Relaxed structures: GeSiN2O

In GeSiN2O, one O atom in 6 (next to 2 Si) was replaced by F, P or Cl. All runs used one cell of 30 atoms, in which the atoms and the lattice relaxed.

F substituting for O (next to 2 Si) in GeSiN2O (Cm), 1 in 6, relaxed in PBEsol (Quantum ESPRESSO):
30
Lattice="2.8645 4.5854 -5.0374 2.8645 -4.5854 -5.0374 -5.6415 0 -4.988" pbc="T T T"
N -0.743 -1.816 -12.001
N -0.743 1.816 -12.001
O 1.611 0 -11.376
Ge -1.915 -2.969 -11.162
Ge 0.899 -1.616 -11.203
Ge 0.899 1.616 -11.203
Ge -1.915 2.969 -11.162
N -2.169 -2.475 -9.389
N 0.653 -2.12 -9.414
N 0.653 2.12 -9.414
N -2.169 2.475 -9.389
O -0.985 0 -9.083
O 4.662 0 -9.123
Si 2.012 -2.828 -8.673
Si -0.859 -1.583 -8.68
Si -0.859 1.583 -8.68
Si 2.012 2.828 -8.673
N 2.067 -2.796 -6.984
N -0.774 -1.816 -6.975
N -0.774 1.816 -6.975
N 2.067 2.796 -6.984
O 1.586 0 -6.375
O -4.071 0 -6.322
Ge 0.871 -1.619 -6.171
Ge 0.871 1.619 -6.171
N 0.642 -2.108 -4.38
N 0.642 2.108 -4.38
F -1.038 0 -4.069
Si 1.977 -3.005 -3.678
Si 1.977 3.005 -3.678

P substituting for O (next to 2 Si) in GeSiN2O (Cm), 1 in 6, spin-polarized, relaxed in PBEsol (Quantum ESPRESSO):
30
Lattice="2.8191 4.6971 -4.9837 2.8191 -4.6971 -4.9837 -5.6162 0 -4.9712" pbc="T T T"
N -0.708 -1.914 -11.887
N -0.708 1.914 -11.887
O 1.496 0 -11.568
Ge -1.915 -3.037 -11.089
Ge 0.899 -1.591 -11.083
Ge 0.899 1.591 -11.083
Ge -1.915 3.037 -11.089
N -2.087 -2.599 -9.308
N 0.706 -1.763 -9.26
N 0.706 1.763 -9.26
N -2.087 2.599 -9.308
O 4.658 0 -8.937
O -1.335 0 -8.826
Si 1.949 -2.839 -8.614
Si -0.888 -1.557 -8.575
Si -0.888 1.557 -8.575
Si 1.949 2.839 -8.614
N 2.088 -2.685 -6.91
N -0.744 -1.924 -6.884
N -0.744 1.924 -6.884
N 2.088 2.685 -6.91
O -4.287 0 -6.516
O 1.454 0 -6.231
Ge 0.864 -1.649 -6.048
Ge 0.864 1.649 -6.048
P -1.742 0 -4.462
N 0.685 -2.229 -4.319
N 0.685 2.229 -4.319
Si 2.017 -3.102 -3.621
Si 2.017 3.102 -3.621

Cl substituting for O (next to 2 Si) in GeSiN2O (Cm), 1 in 6, relaxed in PBEsol (Quantum ESPRESSO):
30
Lattice="2.8508 4.7309 -5.0276 2.8508 -4.7309 -5.0276 -5.6392 0 -4.9923" pbc="T T T"
N -0.722 -1.843 -11.993
N -0.722 1.843 -11.993
O 1.625 0 -11.516
Ge -1.882 -3.054 -11.175
Ge 0.914 -1.596 -11.213
Ge 0.914 1.596 -11.213
Ge -1.882 3.054 -11.175
N -2.124 -2.568 -9.383
N 0.676 -1.91 -9.381
N 0.676 1.91 -9.381
N -2.124 2.568 -9.383
O 4.739 0 -9.102
O -1.2 0 -8.943
Si 2.007 -2.69 -8.645
Si -0.898 -1.581 -8.645
Si -0.898 1.581 -8.645
Si 2.007 2.69 -8.645
N 2.097 -2.712 -6.965
N -0.769 -1.922 -6.951
N -0.769 1.922 -6.951
N 2.097 2.712 -6.965
O -4.169 0 -6.437
O 1.472 0 -6.197
Ge 0.847 -1.657 -6.109
Ge 0.847 1.657 -6.109
N 0.664 -2.286 -4.369
N 0.664 2.286 -4.369
Cl -1.485 0 -4.308
Si 2.034 -3.142 -3.675
Si 2.034 3.142 -3.675
